Relaxed structures: Al

Films of Al were cut with (0001), (10-10), (11-20) or (10-11) faces. Each has the bulk's composition, and bare surfaces. The in-plane lattice was held at the bulk's, and all atoms relaxed.

Al (R-3m), relaxed in LDA (Quantum ESPRESSO):
{"group": "R-3m", "cell": {"a": 2.806, "c": 21.024}, "sites": [["Al", "3a", 0, 0, 0], ["Al", "6c", 0, 0, 0.2226]]}

The (0001) surface of Al (R-3m), 14.0 Å film, relaxed in r2SCAN (our DFT code):
6
Lattice="2.8199 0 0 -1.41 2.4421 0 0 0 24.6456" pbc="T T F"
Al 0 0 6.49
Al 0 1.628 8.825
Al 1.41 0.814 11.154
Al 0 1.628 13.492
Al 1.41 0.814 15.82
Al 0 0 18.156

The (0001) surface of Al (R-3m), 14.0 Å film, relaxed in PBEsol (our DFT code):
6
Lattice="2.8298 0 0 -1.4149 2.4507 0 0 0 24.6456" pbc="T T F"
Al 0 0 6.457
Al 0 1.634 8.802
Al 1.415 0.817 11.147
Al 0 1.634 13.498
Al 1.415 0.817 15.843
Al 0 0 18.189

The (10-10) surface of Al (R-3m), 10.7 Å film, relaxed in r2SCAN (our DFT code):
39
Lattice="2.8199 0 0 0 20.9272 0 0 0 22.837" pbc="T T F"
Al 1.41 2.488 6.585
Al 1.41 7.126 6.621
Al 1.41 11.721 6.587
Al 0 9.409 7.31
Al 0 14.002 7.345
Al 0 18.645 7.457
Al 1.41 0.053 8.116
Al 1.41 4.752 8.082
Al 1.41 16.304 8.062
Al 0 2.358 8.985
Al 0 7.059 9.022
Al 0 11.686 9
Al 1.41 9.346 9.826
Al 1.41 13.969 9.811
Al 1.41 18.608 9.85
Al 0 4.669 10.539
Al 0 0.011 10.57
Al 0 16.263 10.56
Al 1.41 2.311 11.412
Al 1.41 6.976 11.419
Al 1.41 11.641 11.425
Al 0 9.282 12.298
Al 0 13.941 12.267
Al 0 18.616 12.277
Al 1.41 4.605 13.011
Al 1.41 16.271 12.987
Al 1.41 20.91 13.026
Al 0 2.265 13.837
Al 0 6.893 13.815
Al 0 11.594 13.852
Al 1.41 13.898 14.721
Al 1.41 9.199 14.755
Al 1.41 18.575 14.775
Al 0 16.233 15.38
Al 0 4.542 15.527
Al 0 20.877 15.492
Al 1.41 6.826 16.216
Al 1.41 2.231 16.25
Al 1.41 11.464 16.252

The (10-10) surface of Al (R-3m), 10.7 Å film, relaxed in PBEsol (our DFT code):
39
Lattice="2.8298 0 0 0 21.1448 0 0 0 22.837" pbc="T T F"
Al 1.415 2.516 6.59
Al 1.415 7.21 6.589
Al 1.415 11.842 6.569
Al 0 9.508 7.3
Al 0 14.153 7.325
Al 0 18.845 7.445
Al 1.415 4.821 8.04
Al 1.415 16.477 8.029
Al 1.415 0.065 8.079
Al 0 2.388 8.991
Al 0 7.145 9.009
Al 0 11.814 8.992
Al 1.415 9.444 9.832
Al 1.415 14.12 9.805
Al 1.415 18.802 9.845
Al 0 4.726 10.514
Al 0 0.007 10.555
Al 0 16.433 10.55
Al 1.415 2.332 11.414
Al 1.415 7.048 11.419
Al 1.415 11.765 11.423
Al 0 9.37 12.323
Al 0 14.089 12.283
Al 0 18.808 12.287
Al 1.415 4.652 13.005
Al 1.415 16.439 12.993
Al 1.415 21.121 13.032
Al 0 2.283 13.845
Al 0 6.952 13.828
Al 0 11.708 13.846
Al 1.415 9.276 14.797
Al 1.415 14.032 14.758
Al 1.415 18.764 14.808
Al 0 16.397 15.392
Al 0 4.589 15.537
Al 0 21.089 15.512
Al 1.415 6.887 16.248
Al 1.415 11.581 16.247
Al 1.415 2.255 16.268

The (11-20) surface of Al (R-3m), 11.4 Å film, relaxed in r2SCAN (our DFT code):
24
Lattice="7.1632 0.0066 0 -1.1145 4.7554 0 0 0 22.939" pbc="T T F"
Al 2.023 1.463 6.57
Al -0.557 2.378 6.576
Al 4.026 3.299 6.57
Al 0 0 7.871
Al 4.553 0.98 7.853
Al 1.496 3.782 7.853
Al 2.055 1.362 9.351
Al -0.557 2.378 9.36
Al 3.993 3.4 9.351
Al 0 0 10.746
Al 4.541 1.049 10.729
Al 1.508 3.713 10.729
Al 2.065 1.335 12.21
Al -0.557 2.378 12.193
Al 3.984 3.427 12.21
Al 0 0 13.579
Al 4.551 1.022 13.588
Al 1.498 3.74 13.588
Al 2.053 1.404 15.086
Al -0.557 2.378 15.068
Al 3.995 3.358 15.086
Al 0 0 16.363
Al 4.583 0.922 16.369
Al 1.465 3.84 16.369

The (11-20) surface of Al (R-3m), 11.4 Å film, relaxed in PBEsol (our DFT code):
24
Lattice="7.2351 0.0176 0 -1.1184 4.7721 0 0 0 22.939" pbc="T T F"
Al 2.048 1.467 6.548
Al 4.068 3.323 6.548
Al -0.559 2.386 6.556
Al 4.6 0.99 7.829
Al 1.516 3.8 7.829
Al 0 0 7.851
Al 2.078 1.367 9.349
Al 4.038 3.422 9.349
Al -0.559 2.386 9.358
Al 0 0 10.744
Al 4.589 1.064 10.726
Al 1.528 3.726 10.726
Al 2.087 1.34 12.213
Al -0.559 2.386 12.195
Al 4.03 3.45 12.213
Al 0 0 13.581
Al 4.598 1.036 13.59
Al 1.519 3.753 13.59
Al 2.076 1.414 15.11
Al -0.559 2.386 15.088
Al 4.041 3.376 15.11
Al 0 0 16.383
Al 4.628 0.937 16.391
Al 1.489 3.853 16.391

The (10-11) surface of Al (R-3m), 12.2 Å film, relaxed in r2SCAN (our DFT code):
15
Lattice="7.1632 0.0057 0 -0.5573 2.7643 0 0 0 23.8574" pbc="T T F"
Al 2.082 0.42 6.654
Al 6.63 1.336 7.099
Al 4.018 2.248 7.499
Al 1.527 1.746 9.03
Al 6.045 2.657 9.526
Al 4.008 0.808 9.989
Al 1.504 0.303 11.416
Al 6.045 1.219 11.929
Al 3.423 2.128 12.441
Al 0.919 1.624 13.868
Al 5.489 2.545 14.331
Al 3.401 0.686 14.827
Al 0.909 0.183 16.358
Al 5.461 1.101 16.759
Al 2.846 2.012 17.204

The (10-11) surface of Al (R-3m), 12.2 Å film, relaxed in PBEsol (our DFT code):
15
Lattice="7.2351 0.0151 0 -0.5592 2.774 0 0 0 23.8574" pbc="T T F"
Al 2.162 0.436 6.665
Al 6.757 1.362 7.074
Al 4.125 2.275 7.46
Al 1.576 1.761 9.041
Al 6.137 2.68 9.515
Al 4.079 0.822 9.964
Al 1.521 0.307 11.43
Al 6.108 1.231 11.929
Al 3.459 2.141 12.427
Al 0.901 1.625 13.893
Al 5.519 2.556 14.343
Al 3.404 0.686 14.817
Al 0.855 0.172 16.397
Al 5.458 1.1 16.783
Al 2.818 2.011 17.193

The (10-11) surface of Al (R-3m), 12.2 Å film, relaxed in LDA (Quantum ESPRESSO):
15
Lattice="7.1923 0.0187 0 -0.5545 2.7505 0 0 0 23.8574" pbc="T T F"
Al 2.128 0.429 6.7
Al 6.699 1.35 7.109
Al 4.085 2.255 7.488
Al 1.555 1.745 9.06
Al 6.091 2.659 9.531
Al 4.047 0.816 9.98
Al 1.51 0.304 11.431
Al 6.072 1.224 11.929
Al 3.442 2.125 12.426
Al 0.904 1.613 13.877
Al 5.499 2.54 14.326
Al 3.397 0.685 14.797
Al 0.867 0.175 16.369
Al 5.445 1.098 16.749
Al 2.824 2 17.157
